Cubic HfCo3 from first principles

HfCo3 was derived from ZrIr3 (Pm-3m) by replacing Ir by Co, then replacing Zr by Hf.

We optimised the atoms and lattice with plane-wave PBEsol in VASP, keeping the symmetry. For comparison we relaxed it with the machine-learned potential SevenNet-l3i5 and r2SCAN (VASP).

Computing times, on virtual CPUs of a shared Intel Xeon server
Method | k-points | One run
PBEsol (VASP) | 10×10×10 | 66 s on 1 CPU
r2SCAN (VASP) | 10×10×10 | 2.7 min on 2 CPUs
SevenNet-l3i5 | n/a | under 1 s on 1 CPU
One run is the wall time to compute the 4-atom cell from scratch, at fixed geometry with those k-points, plus any analysis of its bands, orbitals and charges, which differs between methods.

The Fermi velocity is from interpolated bands, which at times puts it 10 to 20% too low. The density of states is a broadened average over interpolated bands, and can be 20% or more from the value at the Fermi level itself. Bulk HfCo3 was computed with parallel spins. At its relaxed geometry under PBEsol, the lower of two antiparallel starts ends about 20 meV per magnetic atom higher, and no other order was tried.

Cubic, Pm-3m (No. 221), with a = 3.665 Å
Hf 1a (0, 0, 0)
Co 3c (0, 1/2, 1/2)

Property | PBEsol | SevenNet-l3i5 | r2SCAN
Formation energy (eV/atom) | −0.247 | −0.288 | n/a
Spin moment per atom (μB) | 0.67 | n/a | 0.69
Volume per atom (Å³) | 12.31 | 12.96 | 12.63
Bulk modulus (GPa) | 203 | 177 | n/a
Density of states at E_F (states/eV per atom) | 1.24 | n/a | 0.97
Shear modulus (GPa) | 84 | 38 | n/a
Debye temperature from elasticity (K) | 382 | 261 | n/a
Highest phonon at Γ (cm⁻¹) | 247 | 215 | n/a
Mean Fermi velocity (10⁵ m/s) | 2.4 | n/a | 2.6

It has no band gap in PBEsol, and the states at the Fermi level are mainly Co d. Local-orbital LDA in the program GPAW disagrees on the spin moment per atom, giving 0.26 μB.

At 0 K, PBEsol finds no imaginary vibration at the zone centre, though r2SCAN finds it unstable against strain.